Magnetic moments of K2EuNb2O7 (I4/mmm)

The starting structure is that of K2SrTa2O7 (I4/mmm), with Sr replaced by Eu, and Ta replaced by Nb.

Method
VASP relaxed the atoms and the lattice in PBE+U, with PBE PAW potentials (O, K_sv, Nb_pv, Eu), a 520 eV cutoff, Gaussian smearing of 0.05 eV, U = 6 eV on Eu f and 6×3×6 k-points along the computed cell's own vectors. The spins are collinear and spin–orbit coupling is left out, so no moment has an orbital part. An atom's moment is the part within a sphere round it, so the atoms' moments needn't add up to the cell's. In a test, a search of spin orders like the one below ended with antiparallel spins for three in four known antiferromagnets, and with parallel ones for seven in eight ferromagnets.

Computing times, on virtual CPUs of a shared Intel Xeon server
Method | k-points | Work | Runs | Total CPU time
PBE+U (VASP) | 6×3×6 | 1 cell of 24 atoms, relaxed | 7 | 29 h
A total includes any relaxation, mostly from another method's geometry, and further runs for band edges, spin states, other properties or references, whose cells and meshes can differ.

A machine-learned potential finds that the relaxed structure, once disturbed, distorts and gains about 6 meV per atom or more. The PBE+U formation energy is against the pure elements, each relaxed by the same method. It includes the fitted corrections of Wang et al. (2021) that the Materials Project uses: −0.687 eV for each O. In a test on known compounds, such values lay typically 0.05 eV per atom from measured enthalpies, and over 0.18 in one case of ten. It doesn't show whether the crystal is stable against other compounds.

Structure
The crystal is tetragonal (I4/mmm). Its 24-atom cell in JSON:
{"lattice_angstrom": [[0.0, -4.0451, 0.0], [-8.0903, 0.0, 0.0], [2.0226, -2.0226, -11.0054]], "species": ["O", "O", "O", "O", "O", "O", "O", "O", "O", "O", "O", "O", "O", "O", "K", "K", "K", "K", "Nb", "Nb", "Nb", "Nb", "Eu", "Eu"], "fractional": [[0.5, 0.25, 0.0], [0.3179, 0.3411, 0.3642], [0.6821, 0.1589, 0.6358], [0.9127, 0.2937, 0.1746], [0.4127, 0.0437, 0.1746], [0.5873, 0.4563, 0.8254], [0.0873, 0.2063, 0.8254], [0.5, 0.75, 0.0], [0.3179, 0.8411, 0.3642], [0.6821, 0.6589, 0.6358], [0.9127, 0.7937, 0.1746], [0.4127, 0.5437, 0.1746], [0.5873, 0.9563, 0.8254], [0.0873, 0.7063, 0.8254], [0.8081, 0.096, 0.3838], [0.1919, 0.404, 0.6162], [0.8081, 0.596, 0.3838], [0.1919, 0.904, 0.6162], [0.5967, 0.2017, 0.8066], [0.4033, 0.2983, 0.1934], [0.5967, 0.7017, 0.8066], [0.4033, 0.7983, 0.1934], [0.0, 0.0, 0.0], [0.0, 0.5, 0.0]]}

Spin moments in μB, in the same order of atoms:
PBE+U: 0.00 0.00 0.00 0.00 −0.01 0.01 0.00 0.00 0.00 0.00 0.00 0.01 −0.01 0.00 0.00 0.00 0.00 0.00 0.00 0.00 0.00 0.00 6.65 −6.65

Results
Net spin moment of the 24-atom cell: PBE+U gives 0.00 μB
Formation energy: PBE+U gives −2.957 eV/atom
Volume: PBE+U gives 15.01 Å³ per atom

In PBE+U the state given has antiparallel spins that cancel, and no gap or one of under 0.1 eV. Its spins started with sizes of 7 μB on Eu. The cell was doubled to hold this order. The crystal was first relaxed from a start with parallel spins, and two other patterns of signs were then tried at that geometry. The lower lay 7 meV per atom of Eu below the first state, so it was relaxed in its turn and is the one given. The first had parallel spins, with a net moment of 13.80 μB for this cell. So small a difference leaves the true order open. The relaxation kept the symmetry of the atoms and their starting spins. Any distortions of under 0.02 Å were then averaged out.